Relaxed structures: SrAg2Si2

One point defect at a time was put into SrAg2Si2: Si vacancy; Ag-on-Si antisite; Si interstitial. The perfect cell has 25 atoms. Its lattice was held, and the atoms relaxed.

A neutral Si interstitial in SrAg2Si2 (I4/mmm), 25-atom cell, relaxed in r2SCAN:
26
Lattice="2.1948 -6.5845 -5.2424 -2.1948 6.5845 -5.2424 6.5845 2.1948 5.2424" pbc="T T T"
Ag 2.139 -0.055 -8.023
Ag 0.011 2.182 -7.836
Si 0.043 -0.091 -6.497
Sr 2.246 -2.206 -5.328
Sr 2.195 2.195 -5.335
Sr 2.14 -6.117 -5.216
Si 4.39 0.035 -4.217
Si -0.001 4.355 -4.217
Si 4.39 -4.39 -4.117
Si 0.066 -0.109 -4.118
Si 4.324 4.499 -4.118
Ag 4.445 -2.14 -2.781
Ag 2.233 0.048 -2.665
Ag 6.584 0 -2.743
Ag 0.001 2.182 -2.721
Ag 4.388 2.208 -2.721
Ag 2.157 4.342 -2.665
Si 2.326 -2.184 -1.33
Si 6.541 -2.104 -1.254
Si 2.064 6.573 -1.33
Si 2.195 2.195 -1.231
Ag 4.39 6.584 -0.448
Sr 4.338 0.011 -0.086
Sr 4.444 3.922 0.027
Si 6.584 0 2.307
Ag 4.379 2.208 2.649

A neutral Si interstitial in SrAg2Si2 (I4/mmm), 25-atom cell, relaxed in PBEsol:
26
Lattice="2.17 -6.5099 -5.1858 -2.17 6.5099 -5.1858 6.5099 2.17 5.1858" pbc="T T T"
Ag 2.116 -0.049 -7.935
Ag -0.019 2.183 -7.761
Si 0.035 -0.073 -6.455
Sr 2.207 -2.183 -5.27
Sr 2.17 2.17 -5.286
Sr 2.124 -6.048 -5.153
Si 0.07 -0.081 -4.078
Si 4.324 0.037 -4.141
Si 0.016 4.303 -4.141
Si 4.27 4.421 -4.078
Si 4.34 -4.34 -4.048
Ag 4.394 -2.121 -2.749
Ag 6.51 0 -2.723
Ag 0.006 2.153 -2.693
Ag 4.334 2.187 -2.693
Ag 2.195 0.037 -2.633
Ag 2.145 4.303 -2.633
Si 2.321 -2.15 -1.31
Si 6.475 -2.097 -1.269
Si 2.019 6.49 -1.31
Si 2.17 2.17 -1.229
Ag 4.34 6.51 -0.444
Sr 4.303 0.013 -0.084
Sr 4.386 3.878 0.032
Si 6.51 0 2.282
Ag 4.359 2.157 2.61
